Relaxed structures: CdSnO3

Biaxial strain was applied to CdSnO3 in the (100) plane. Positive strain is tensile. Indices refer to the conventional cell of the ordered crystal (Cm). The atoms and the rest of the lattice relaxed, so that the only stress is the imposed one.

CdSnO3 (Cm), relaxed in PBE (VASP):
{"group": "Cm", "cell": {"a": 13.563, "b": 3.272, "c": 6.776, "beta": 117.89}, "sites": [["Cd", "2a", 0.0932, 0, 0.7266], ["Cd", "2a", 0.1138, 0.5, 0.2391], ["O", "2a", 0.0231, 0.5, 0.8591], ["O", "2a", 0.1767, 0, 0.5109], ["O", "2a", 0.2343, 0, 0.098], ["O", "2a", 0.3411, 0.5, 0.8801], ["O", "2a", 0.3568, 0.5, 0.504], ["O", "2a", 0.461, 0, 0.296], ["Sn", "2a", 0.3498, 0, 0.6942], ["Sn", "2a", 0.3503, 0.5, 0.1919]]}

CdSnO3 (Cm), -1% biaxial strain in the (100) plane, relaxed in PBE (VASP):
{"group": "Cm", "cell": {"a": 13.62, "b": 3.239, "c": 6.709, "beta": 117.5}, "sites": [["Cd", "2a", 0.3866, 0, 0.762], ["Cd", "2a", 0.4068, 0.5, 0.2745], ["O", "2a", 0.039, 0.5, 0.7033], ["O", "2a", 0.1428, 0, 0.4952], ["O", "2a", 0.1593, 0, 0.12], ["O", "2a", 0.2655, 0.5, 0.9016], ["O", "2a", 0.3224, 0.5, 0.4886], ["O", "2a", 0.4778, 0, 0.1413], ["Sn", "2a", 0.1498, 0, 0.8076], ["Sn", "2a", 0.1501, 0.5, 0.3058]]}

CdSnO3 (Cm), +1% biaxial strain in the (100) plane, relaxed in PBE (VASP):
{"group": "Cm", "cell": {"a": 13.497, "b": 3.304, "c": 6.844, "beta": 118.19}, "sites": [["Cd", "2a", 0.0934, 0, 0.7282], ["Cd", "2a", 0.1145, 0.5, 0.2405], ["O", "2a", 0.0239, 0.5, 0.8595], ["O", "2a", 0.1758, 0, 0.5106], ["O", "2a", 0.234, 0, 0.0983], ["O", "2a", 0.3409, 0.5, 0.8798], ["O", "2a", 0.3567, 0.5, 0.5035], ["O", "2a", 0.4608, 0, 0.2941], ["Sn", "2a", 0.3497, 0, 0.6942], ["Sn", "2a", 0.3503, 0.5, 0.1913]]}

CdSnO3 (Cm), +2% biaxial strain in the (100) plane, relaxed in PBE (VASP):
{"group": "Cm", "cell": {"a": 13.419, "b": 3.337, "c": 6.912, "beta": 118.41}, "sites": [["Cd", "2a", 0.0937, 0, 0.7302], ["Cd", "2a", 0.1157, 0.5, 0.242], ["O", "2a", 0.0246, 0.5, 0.8597], ["O", "2a", 0.1749, 0, 0.5105], ["O", "2a", 0.2334, 0, 0.0992], ["O", "2a", 0.3404, 0.5, 0.8791], ["O", "2a", 0.3568, 0.5, 0.503], ["O", "2a", 0.4605, 0, 0.2913], ["Sn", "2a", 0.3496, 0, 0.6943], ["Sn", "2a", 0.3504, 0.5, 0.1907]]}

CdSnO3 (Cm), +2% biaxial strain in the (100) plane, other dimensions held, relaxed in PBE (VASP):
{"group": "Cm", "cell": {"a": 13.618, "b": 3.337, "c": 6.912, "beta": 118.31}, "sites": [["Cd", "2a", 0.0942, 0, 0.7323], ["Cd", "2a", 0.1139, 0.5, 0.2437], ["O", "2a", 0.0236, 0.5, 0.8591], ["O", "2a", 0.176, 0, 0.5123], ["O", "2a", 0.2351, 0, 0.0968], ["O", "2a", 0.3421, 0.5, 0.8794], ["O", "2a", 0.3554, 0.5, 0.5015], ["O", "2a", 0.4596, 0, 0.2913], ["Sn", "2a", 0.3498, 0, 0.6936], ["Sn", "2a", 0.3502, 0.5, 0.1899]]}
